Relaxed structures: SnPbSeTe

One point defect at a time was put into SnPbSeTe: Sn vacancy; Pb-on-Te antisite; Cu interstitial. The perfect cell has 32 atoms. Its lattice was held, and the atoms relaxed.

SnPbSeTe (P4/nmm), relaxed in rev-vdW-DF2 (VASP):
{"group": "P4/nmm", "origin": 2, "cell": {"a": 4.425, "c": 12.56}, "sites": [["Pb", "2c", 0.25, 0.25, 0.8795], ["Se", "2c", 0.25, 0.25, 0.1307], ["Sn", "2c", 0.25, 0.25, 0.3619], ["Te", "2c", 0.25, 0.25, 0.626]]}

A neutral Sn vacancy in SnPbSeTe (P4/nmm), 32-atom cell, relaxed in rev-vdW-DF2 (VASP):
{"group": "I4mm", "cell": {"a": 8.85, "c": 25.121}, "sites": [["Pb", "2a", 0, 0, 0.3189], ["Pb", "2a", 0, 0, 0.813], ["Pb", "4b", 0, 0.5, 0.3157], ["Pb", "8c", 0.2482, 0.2482, 0.4375], ["Se", "2a", 0, 0, 0.4353], ["Se", "2a", 0, 0, 0.939], ["Se", "4b", 0, 0.5, 0.4393], ["Se", "8c", 0.25, 0.25, 0.3097], ["Sn", "2a", 0, 0, 0.0582], ["Sn", "4b", 0, 0.5, 0.0565], ["Sn", "8c", 0.2493, 0.2493, 0.6923], ["Te", "2a", 0, 0, 0.1856], ["Te", "2a", 0, 0, 0.6848], ["Te", "4b", 0, 0.5, 0.1864], ["Te", "8c", 0.2459, 0.2459, 0.5634]]}

A neutral Pb-on-Te antisite in SnPbSeTe (P4/nmm), 32-atom cell, relaxed in rev-vdW-DF2 (VASP):
{"group": "I4mm", "cell": {"a": 8.85, "c": 25.121}, "sites": [["Pb", "2a", 0, 0, 0.1876], ["Pb", "2a", 0, 0, 0.3169], ["Pb", "2a", 0, 0, 0.6819], ["Pb", "4b", 0, 0.5, 0.1834], ["Pb", "8c", 0.2494, 0.2494, 0.5641], ["Se", "2a", 0, 0, 0.0612], ["Se", "2a", 0, 0, 0.5622], ["Se", "4b", 0, 0.5, 0.0612], ["Se", "8c", 0.2493, 0.2493, 0.6903], ["Sn", "2a", 0, 0, 0.4402], ["Sn", "2a", 0, 0, 0.9465], ["Sn", "4b", 0, 0.5, 0.4416], ["Sn", "8c", 0.2492, 0.2492, 0.3047], ["Te", "2a", 0, 0, 0.8138], ["Te", "4b", 0, 0.5, 0.3138], ["Te", "8c", 0.2496, 0.2496, 0.9384]]}

A neutral Cu interstitial in SnPbSeTe (P4/nmm), 32-atom cell, relaxed in rev-vdW-DF2 (VASP):
{"group": "I-4m2", "cell": {"a": 8.85, "c": 25.121}, "sites": [["Cu", "2c", 0, 0.5, 0.25], ["Pb", "8i", 0, 0.2506, 0.0591], ["Pb", "8i", 0, 0.2526, 0.5605], ["Se", "8i", 0, 0.2483, 0.4384], ["Se", "8i", 0, 0.2489, 0.9366], ["Sn", "8i", 0, 0.2387, 0.3235], ["Sn", "8i", 0, 0.2492, 0.8185], ["Te", "8i", 0, 0.2505, 0.1885], ["Te", "8i", 0, 0.2538, 0.6897]]}
